Trigonal Cd2Zn5S7 from first principles

The starting structure is that of ZnS (R3m), with 2/7 of the Zn replaced by Cd in one ordered arrangement.

We optimised the atoms and lattice with plane-wave r2SCAN in our DFT code, keeping the symmetry. We then ran the hybrid HSE06 (our DFT code) on the result.

Computing times, on virtual CPUs of a shared AMD EPYC server
Method | k-points | One run
r2SCAN (our DFT code) | 7×7×7 | 3.1 min on 1 CPU
mBEEF (VASP) | 7×7×7 | not given
r2SCAN+D3(BJ)-ATM (our DFT code) | 7×7×7 | 86 s on 1 CPU
HSE12s (our DFT code) | 4×4×4 | 78 s on 4 CPUs
HSE06 (our DFT code) | 4×4×4 | 71 s on 4 CPUs
One run is the wall time to compute the 14-atom cell from scratch, at fixed geometry with those k-points, plus any analysis of its bands, orbitals and charges, which differs between methods.

The formation energy's elemental references include the S8 molecule. For the thermal conductivity, force constants were fitted to randomly displaced supercells, with k-meshes of their own, for the phonons' Boltzmann equation with three-phonon, four-phonon and isotope scattering. The crystal is perfect, ordered and at its 0 K volume, and conduction and scattering by electrons are left out. With r2SCAN or PBEsol, half of about 90 measured crystals came within a fifth and nine in ten within a factor of 2, not counting the softest and most anharmonic, for which no value is given. A random alloy can conduct several times less than an ordered one, and tens of times less if its masses differ widely. A learned potential lacks long-range dipole forces, and is typically 10 to 25% from DFT.

Trigonal, R3m (No. 160, hexagonal axes), with a = 3.891 Å, c = 67.685 Å
S 3a (0, 0, 0.0366), 3a (0, 0, 0.7485), 3a (0, 0, 0.4683), 3a (0, 0, 0.8472), 3a (0, 0, 0.5594), 3a (0, 0, 0.9382), 3a (0, 0, 0.3168)
Zn 3a (0, 0, 0.7142), 3a (0, 0, 0.8127), 3a (0, 0, 0.5250), 3a (0, 0, 0.9038), 3a (0, 0, 0.2825)
Cd 3a (0, 0, 0.9992), 3a (0, 0, 0.4309)

At 0 K, r2SCAN finds no imaginary vibration at the zone centre.

Property | r2SCAN | HSE06
Band gap (eV) | 1.96 | 2.58
Formation energy (eV/atom) | −0.921 | n/a
Volume per atom (Å³) | 21.13 | n/a
Mean lattice thermal conductivity at 300 K (W/(m K)) | 8.90 | n/a

In r2SCAN the gap is direct; the valence edge is mainly S p; the conduction edge is mainly Zn s, S s and Cd s. Local-orbital vdW-DF in the program SIESTA disagrees on the volume per atom, giving 23.33 Å³.